Relaxed structures: ScInAl2N4

The Al and Sc atoms of ScInAl2N4 were arranged in different patterns on the sites that they share. All patterns used one cell of 16 atoms with 6 of these sites, and the atoms and the lattice relaxed.

ScInAl2N4 (Cmmm), relaxed in PBEsol (VASP):
{"group": "Cmmm", "cell": {"a": 6.141, "b": 8.698, "c": 3.096}, "sites": [["Al", "4f", 0.25, 0.25, 0.5], ["In", "2a", 0, 0, 0], ["N", "4h", 0.2424, 0.5, 0.5], ["N", "4i", 0, 0.2525, 0], ["Sc", "2b", 0, 0.5, 0]]}

ScInAl2N4 (Imma), Imma order with 46% unlike pairs, relaxed in PBEsol (VASP):
{"group": "Imma", "cell": {"a": 6.093, "b": 6.145, "c": 8.623}, "sites": [["Al", "4b", 0, 0, 0.5], ["Al", "4d", 0.25, 0.25, 0.75], ["In", "4c", 0.25, 0.25, 0.25], ["N", "8h", 0, 0.023, 0.74], ["N", "8i", 0.2376, 0.25, 0.5097], ["Sc", "4a", 0, 0, 0]]}
